Relaxed structures: Sc2IrInO8

One point defect at a time was put into Sc2IrInO8: O vacancy (next to 1 In and 2 Sc); O vacancy (next to 1 Ir). The perfect cell has 24 atoms. Its lattice was held, and the atoms relaxed.

Sc2IrInO8 (Cmmm), relaxed in r2SCAN+D3(BJ)-ATM:
{"group": "Cmmm", "cell": {"a": 6.62, "b": 6.737, "c": 6.457}, "sites": [["In", "2b", 0, 0.5, 0], ["Ir", "2c", 0, 0.5, 0.5], ["O", "4g", 0.1908, 0, 0], ["O", "4h", 0.2199, 0, 0.5], ["O", "8n", 0, 0.3083, 0.2811], ["Sc", "4k", 0, 0, 0.2418]]}

A neutral O vacancy (next to 1 In and 2 Sc) in Sc2IrInO8 (Cmmm), 24-atom cell, relaxed in r2SCAN:
{"group": "Imm2", "cell": {"a": 6.752, "b": 12.932, "c": 6.635}, "sites": [["In", "2a", 0, 0, 0.5527], ["In", "2b", 0, 0.5, 0.4927], ["Ir", "4d", 0, 0.2486, 0.4929], ["O", "2a", 0, 0, 0.8686], ["O", "2b", 0, 0.5, 0.1849], ["O", "2b", 0, 0.5, 0.8016], ["O", "4d", 0, 0.2504, 0.7794], ["O", "4d", 0, 0.2505, 0.2133], ["O", "8e", 0.1877, 0.1333, 0.4957], ["O", "8e", 0.1923, 0.3599, 0.5003], ["Sc", "4d", 0, 0.1407, 0.9857], ["Sc", "4d", 0, 0.3819, 0.9914]]}

A neutral O vacancy (next to 1 In and 2 Sc) in Sc2IrInO8 (Cmmm), 24-atom cell, relaxed in PBEsol:
{"group": "Imm2", "cell": {"a": 6.742, "b": 12.895, "c": 6.608}, "sites": [["In", "2a", 0, 0, 0.553], ["In", "2b", 0, 0.5, 0.4928], ["Ir", "4d", 0, 0.2487, 0.4929], ["O", "2a", 0, 0, 0.8701], ["O", "2b", 0, 0.5, 0.1841], ["O", "2b", 0, 0.5, 0.8026], ["O", "4d", 0, 0.2505, 0.7809], ["O", "4d", 0, 0.2507, 0.2112], ["O", "8e", 0.1881, 0.1343, 0.4952], ["O", "8e", 0.1924, 0.3594, 0.5001], ["Sc", "4d", 0, 0.141, 0.9861], ["Sc", "4d", 0, 0.3814, 0.9917]]}

A neutral O vacancy (next to 1 In and 2 Sc) in Sc2IrInO8 (Cmmm), 24-atom cell, relaxed in r2SCAN+D3(BJ)-ATM:
{"group": "Imm2", "cell": {"a": 6.737, "b": 12.913, "c": 6.62}, "sites": [["In", "2a", 0, 0, 0.4479], ["In", "2b", 0, 0.5, 0.5076], ["Ir", "4d", 0, 0.2486, 0.5069], ["O", "2a", 0, 0, 0.1317], ["O", "2b", 0, 0.5, 0.1987], ["O", "2b", 0, 0.5, 0.8153], ["O", "4d", 0, 0.2498, 0.2202], ["O", "4d", 0, 0.2511, 0.7869], ["O", "8e", 0.1878, 0.1333, 0.5055], ["O", "8e", 0.1924, 0.3601, 0.4988], ["Sc", "4d", 0, 0.1404, 0.0129], ["Sc", "4d", 0, 0.3818, 0.0091]]}

A neutral O vacancy (next to 1 Ir) in Sc2IrInO8 (Cmmm), 24-atom cell, relaxed in r2SCAN:
{"group": "Imm2", "cell": {"a": 6.752, "b": 12.932, "c": 6.635}, "sites": [["In", "4d", 0, 0.2462, 0.4936], ["Ir", "2a", 0, 0, 0.5], ["Ir", "2b", 0, 0.5, 0.5478], ["O", "2a", 0, 0, 0.2166], ["O", "2a", 0, 0, 0.7817], ["O", "2b", 0, 0.5, 0.815], ["O", "4d", 0, 0.2427, 0.1869], ["O", "4d", 0, 0.2447, 0.8025], ["O", "8e", 0.1864, 0.3932, 0.4926], ["O", "8e", 0.1997, 0.1091, 0.5024], ["Sc", "4d", 0, 0.1224, 0.995], ["Sc", "4d", 0, 0.3571, 0.9925]]}

A neutral O vacancy (next to 1 Ir) in Sc2IrInO8 (Cmmm), 24-atom cell, relaxed in PBEsol:
{"group": "Imm2", "cell": {"a": 6.742, "b": 12.895, "c": 6.608}, "sites": [["In", "4d", 0, 0.2465, 0.4933], ["Ir", "2a", 0, 0, 0.5002], ["Ir", "2b", 0, 0.5, 0.5465], ["O", "2a", 0, 0, 0.215], ["O", "2a", 0, 0, 0.7835], ["O", "2b", 0, 0.5, 0.8164], ["O", "4d", 0, 0.2434, 0.1859], ["O", "4d", 0, 0.244, 0.8029], ["O", "8e", 0.1873, 0.3932, 0.4941], ["O", "8e", 0.2001, 0.1085, 0.5017], ["Sc", "4d", 0, 0.1221, 0.9961], ["Sc", "4d", 0, 0.3573, 0.9906]]}

A neutral O vacancy (next to 1 Ir) in Sc2IrInO8 (Cmmm), 24-atom cell, relaxed in r2SCAN+D3(BJ)-ATM:
{"group": "Imm2", "cell": {"a": 6.737, "b": 12.913, "c": 6.62}, "sites": [["In", "4d", 0, 0.2463, 0.5061], ["Ir", "2a", 0, 0, 0.4998], ["Ir", "2b", 0, 0.5, 0.4528], ["O", "2a", 0, 0, 0.218], ["O", "2a", 0, 0, 0.7836], ["O", "2b", 0, 0.5, 0.1852], ["O", "4d", 0, 0.2425, 0.8128], ["O", "4d", 0, 0.2451, 0.1974], ["O", "8e", 0.1865, 0.3931, 0.5084], ["O", "8e", 0.1999, 0.109, 0.4972], ["Sc", "4d", 0, 0.1225, 0.0052], ["Sc", "4d", 0, 0.3573, 0.0066]]}
